Relaxed structures: BaSrAg2Te2F2

In BaSrAg2Te2F2, one Te atom in 8 (site 2 of 2) was replaced by S, Se or Bi. All runs used one cell of 32 atoms, in which the atoms and the lattice relaxed.

BaSrAg2Te2F2 (P4mm), relaxed in r2SCAN+D3(BJ)-ATM:
{"group": "P4mm", "cell": {"a": 4.419, "c": 9.647}, "sites": [["Ag", "2c", 0, 0.5, 0.9997], ["Ba", "1a", 0, 0, 0.3626], ["F", "2c", 0, 0.5, 0.5158], ["Sr", "1b", 0.5, 0.5, 0.6444], ["Te", "1a", 0, 0, 0.808], ["Te", "1b", 0.5, 0.5, 0.1927]]}

S substituting for Te (site 2 of 2) in BaSrAg2Te2F2 (P4mm), 1 in 8, relaxed in r2SCAN:
{"group": "I4mm", "cell": {"a": 8.818, "c": 19.284}, "sites": [["Ag", "8d", 0, 0.2361, 0.744], ["Ag", "8d", 0, 0.2465, 0.2512], ["Ba", "8c", 0.2441, 0.2441, 0.5717], ["F", "8d", 0, 0.2466, 0.4916], ["F", "8d", 0, 0.2529, 0.9953], ["S", "2a", 0, 0, 0.6505], ["Sr", "2a", 0, 0, 0.4245], ["Sr", "2a", 0, 0, 0.9342], ["Sr", "4b", 0, 0.5, 0.4287], ["Te", "2a", 0, 0, 0.1522], ["Te", "4b", 0, 0.5, 0.1556], ["Te", "8c", 0.2454, 0.2454, 0.8443]]}

S substituting for Te (site 2 of 2) in BaSrAg2Te2F2 (P4mm), 1 in 8, relaxed in PBEsol:
{"group": "I4mm", "cell": {"a": 8.723, "c": 18.821}, "sites": [["Ag", "8d", 0, 0.2367, 0.7437], ["Ag", "8d", 0, 0.2468, 0.251], ["Ba", "8c", 0.2439, 0.2439, 0.5731], ["F", "8d", 0, 0.2464, 0.4915], ["F", "8d", 0, 0.2529, 0.9956], ["S", "2a", 0, 0, 0.6516], ["Sr", "2a", 0, 0, 0.4225], ["Sr", "2a", 0, 0, 0.9333], ["Sr", "4b", 0, 0.5, 0.4275], ["Te", "2a", 0, 0, 0.1522], ["Te", "4b", 0, 0.5, 0.1557], ["Te", "8c", 0.245, 0.245, 0.8441]]}

S substituting for Te (site 2 of 2) in BaSrAg2Te2F2 (P4mm), 1 in 8, relaxed in r2SCAN+D3(BJ)-ATM:
{"group": "I4mm", "cell": {"a": 8.78, "c": 19.145}, "sites": [["Ag", "8d", 0, 0.2364, 0.7441], ["Ag", "8d", 0, 0.2467, 0.2512], ["Ba", "8c", 0.244, 0.244, 0.5719], ["F", "8d", 0, 0.2466, 0.4914], ["F", "8d", 0, 0.253, 0.9954], ["S", "2a", 0, 0, 0.6504], ["Sr", "2a", 0, 0, 0.4239], ["Sr", "2a", 0, 0, 0.9339], ["Sr", "4b", 0, 0.5, 0.4283], ["Te", "2a", 0, 0, 0.1519], ["Te", "4b", 0, 0.5, 0.1553], ["Te", "8c", 0.2454, 0.2454, 0.8447]]}

Se substituting for Te (site 2 of 2) in BaSrAg2Te2F2 (P4mm), 1 in 8, relaxed in r2SCAN:
{"group": "I4mm", "cell": {"a": 8.836, "c": 19.348}, "sites": [["Ag", "8d", 0, 0.2406, 0.7464], ["Ag", "8d", 0, 0.2477, 0.2508], ["Ba", "8c", 0.2463, 0.2463, 0.5706], ["F", "8d", 0, 0.2479, 0.4918], ["F", "8d", 0, 0.2518, 0.9942], ["Se", "2a", 0, 0, 0.6502], ["Sr", "2a", 0, 0, 0.426], ["Sr", "2a", 0, 0, 0.9321], ["Sr", "4b", 0, 0.5, 0.4286], ["Te", "2a", 0, 0, 0.1528], ["Te", "4b", 0, 0.5, 0.1551], ["Te", "8c", 0.247, 0.247, 0.8447]]}

Se substituting for Te (site 2 of 2) in BaSrAg2Te2F2 (P4mm), 1 in 8, relaxed in PBEsol:
{"group": "I4mm", "cell": {"a": 8.741, "c": 18.877}, "sites": [["Ag", "8d", 0, 0.2411, 0.7461], ["Ag", "8d", 0, 0.248, 0.2507], ["Ba", "8c", 0.2462, 0.2462, 0.572], ["F", "8d", 0, 0.2478, 0.4918], ["F", "8d", 0, 0.2518, 0.9944], ["Se", "2a", 0, 0, 0.6508], ["Sr", "2a", 0, 0, 0.4242], ["Sr", "2a", 0, 0, 0.931], ["Sr", "4b", 0, 0.5, 0.4273], ["Te", "2a", 0, 0, 0.153], ["Te", "4b", 0, 0.5, 0.1552], ["Te", "8c", 0.2467, 0.2467, 0.8446]]}

Se substituting for Te (site 2 of 2) in BaSrAg2Te2F2 (P4mm), 1 in 8, relaxed in r2SCAN+D3(BJ)-ATM:
{"group": "I4mm", "cell": {"a": 8.798, "c": 19.205}, "sites": [["Ag", "8d", 0, 0.2408, 0.7464], ["Ag", "8d", 0, 0.2479, 0.2509], ["Ba", "8c", 0.2462, 0.2462, 0.5708], ["F", "8d", 0, 0.2479, 0.4916], ["F", "8d", 0, 0.2519, 0.9942], ["Se", "2a", 0, 0, 0.65], ["Sr", "2a", 0, 0, 0.4253], ["Sr", "2a", 0, 0, 0.9317], ["Sr", "4b", 0, 0.5, 0.4281], ["Te", "2a", 0, 0, 0.1526], ["Te", "4b", 0, 0.5, 0.1549], ["Te", "8c", 0.2469, 0.2469, 0.8452]]}

Bi substituting for Te (site 2 of 2) in BaSrAg2Te2F2 (P4mm), 1 in 8, spin-polarized, relaxed in r2SCAN:
{"group": "I4mm", "cell": {"a": 8.858, "c": 19.621}, "sites": [["Ag", "8d", 0, 0.2434, 0.7496], ["Ag", "8d", 0, 0.249, 0.2509], ["Ba", "8c", 0.2478, 0.2478, 0.0673], ["Bi", "2a", 0, 0, 0.6532], ["F", "8d", 0, 0.2491, 0.9911], ["F", "8d", 0, 0.253, 0.4927], ["Sr", "2a", 0, 0, 0.4311], ["Sr", "2a", 0, 0, 0.9257], ["Sr", "4b", 0, 0.5, 0.4274], ["Te", "2a", 0, 0, 0.1542], ["Te", "4b", 0, 0.5, 0.1571], ["Te", "8c", 0.2485, 0.2485, 0.3458]]}

Bi substituting for Te (site 2 of 2) in BaSrAg2Te2F2 (P4mm), 1 in 8, spin-polarized, relaxed in PBEsol:
{"group": "I4mm", "cell": {"a": 8.765, "c": 19.131}, "sites": [["Ag", "8d", 0, 0.2452, 0.75], ["Ag", "8d", 0, 0.2492, 0.2505], ["Ba", "8c", 0.2477, 0.2477, 0.0688], ["Bi", "2a", 0, 0, 0.6528], ["F", "8d", 0, 0.2491, 0.991], ["F", "8d", 0, 0.2532, 0.4928], ["Sr", "2a", 0, 0, 0.4304], ["Sr", "2a", 0, 0, 0.924], ["Sr", "4b", 0, 0.5, 0.4261], ["Te", "2a", 0, 0, 0.1545], ["Te", "4b", 0, 0.5, 0.157], ["Te", "8c", 0.2483, 0.2483, 0.3455]]}

Bi substituting for Te (site 2 of 2) in BaSrAg2Te2F2 (P4mm), 1 in 8, spin-polarized, relaxed in r2SCAN+D3(BJ)-ATM:
{"group": "I4mm", "cell": {"a": 8.82, "c": 19.471}, "sites": [["Ag", "8d", 0, 0.2439, 0.7497], ["Ag", "8d", 0, 0.2491, 0.2509], ["Ba", "8c", 0.2478, 0.2478, 0.0676], ["Bi", "2a", 0, 0, 0.6529], ["F", "8d", 0, 0.2491, 0.9909], ["F", "8d", 0, 0.253, 0.4927], ["Sr", "2a", 0, 0, 0.4308], ["Sr", "2a", 0, 0, 0.9253], ["Sr", "4b", 0, 0.5, 0.427], ["Te", "2a", 0, 0, 0.154], ["Te", "4b", 0, 0.5, 0.1567], ["Te", "8c", 0.2485, 0.2485, 0.3462]]}
